Relaxed structures: InAl5As6

In InAl5As6, every As atom was replaced by P or Sb. Each began in the structure of InAl5As6, and the atoms and the lattice relaxed within its symmetry.

InAl5As6 (P3m1), relaxed in RPBE (GPAW):
{"group": "P3m1", "cell": {"a": 4.138, "c": 20.291}, "sites": [["Al", "1a", 0, 0, 0.0064], ["Al", "1a", 0, 0, 0.4968], ["Al", "1b", "1/3", "2/3", 0.3333], ["Al", "1c", "2/3", "1/3", 0.17], ["Al", "1c", "2/3", "1/3", 0.66], ["As", "1a", 0, 0, 0.1299], ["As", "1a", 0, 0, 0.6201], ["As", "1b", "1/3", "2/3", 0.4567], ["As", "1b", "1/3", "2/3", 0.9668], ["As", "1c", "2/3", "1/3", 0.2933], ["As", "1c", "2/3", "1/3", 0.7825], ["In", "1b", "1/3", "2/3", 0.8343]]}

InAl5P6 (P3m1), relaxed in PBEsol (VASP):
{"group": "P3m1", "cell": {"a": 3.915, "c": 19.194}, "sites": [["Al", "1a", 0, 0, 0.0063], ["Al", "1a", 0, 0, 0.4967], ["Al", "1b", "1/3", "2/3", 0.3333], ["Al", "1c", "2/3", "1/3", 0.1698], ["Al", "1c", "2/3", "1/3", 0.6599], ["In", "1b", "1/3", "2/3", 0.8346], ["P", "1a", 0, 0, 0.1298], ["P", "1a", 0, 0, 0.6202], ["P", "1b", "1/3", "2/3", 0.4567], ["P", "1b", "1/3", "2/3", 0.9668], ["P", "1c", "2/3", "1/3", 0.2933], ["P", "1c", "2/3", "1/3", 0.7824]]}

InAl5P6 (P3m1), relaxed in RPBE (GPAW):
{"group": "P3m1", "cell": {"a": 3.974, "c": 19.492}, "sites": [["Al", "1a", 0, 0, 0.0068], ["Al", "1a", 0, 0, 0.4966], ["Al", "1b", "1/3", "2/3", 0.3334], ["Al", "1c", "2/3", "1/3", 0.1701], ["Al", "1c", "2/3", "1/3", 0.6597], ["In", "1b", "1/3", "2/3", 0.8344], ["P", "1a", 0, 0, 0.1301], ["P", "1a", 0, 0, 0.6199], ["P", "1b", "1/3", "2/3", 0.4566], ["P", "1b", "1/3", "2/3", 0.9672], ["P", "1c", "2/3", "1/3", 0.2934], ["P", "1c", "2/3", "1/3", 0.7819]]}

InAl5Sb6 (P3m1), relaxed in RPBE (GPAW):
{"group": "P3m1", "cell": {"a": 4.485, "c": 21.96}, "sites": [["Al", "1a", 0, 0, 0.0052], ["Al", "1a", 0, 0, 0.4972], ["Al", "1b", "1/3", "2/3", 0.3333], ["Al", "1c", "2/3", "1/3", 0.1693], ["Al", "1c", "2/3", "1/3", 0.6611], ["In", "1b", "1/3", "2/3", 0.8342], ["Sb", "1a", 0, 0, 0.1291], ["Sb", "1a", 0, 0, 0.621], ["Sb", "1b", "1/3", "2/3", 0.457], ["Sb", "1b", "1/3", "2/3", 0.9654], ["Sb", "1c", "2/3", "1/3", 0.2931], ["Sb", "1c", "2/3", "1/3", 0.7841]]}

InAl5P6 (P3m1), held on the lattice of InAl5As6, relaxed in PBEsol (VASP):
{"group": "P3m1", "cell": {"a": 4.064, "c": 19.92}, "sites": [["Al", "1a", 0, 0, 0.0063], ["Al", "1a", 0, 0, 0.4971], ["Al", "1b", "1/3", "2/3", 0.3335], ["Al", "1c", "2/3", "1/3", 0.17], ["Al", "1c", "2/3", "1/3", 0.6605], ["In", "1b", "1/3", "2/3", 0.8334], ["P", "1a", 0, 0, 0.1296], ["P", "1a", 0, 0, 0.6204], ["P", "1b", "1/3", "2/3", 0.4568], ["P", "1b", "1/3", "2/3", 0.9664], ["P", "1c", "2/3", "1/3", 0.2932], ["P", "1c", "2/3", "1/3", 0.7829]]}

InAl5P6 (P3m1), held on the lattice of InAl5As6, relaxed in RPBE (GPAW):
{"group": "P3m1", "cell": {"a": 4.138, "c": 20.294}, "sites": [["Al", "1a", 0, 0, 0.007], ["Al", "1a", 0, 0, 0.4969], ["Al", "1b", "1/3", "2/3", 0.3336], ["Al", "1c", "2/3", "1/3", 0.1704], ["Al", "1c", "2/3", "1/3", 0.6601], ["In", "1b", "1/3", "2/3", 0.833], ["P", "1a", 0, 0, 0.1301], ["P", "1a", 0, 0, 0.6199], ["P", "1b", "1/3", "2/3", 0.4566], ["P", "1b", "1/3", "2/3", 0.967], ["P", "1c", "2/3", "1/3", 0.2933], ["P", "1c", "2/3", "1/3", 0.7822]]}
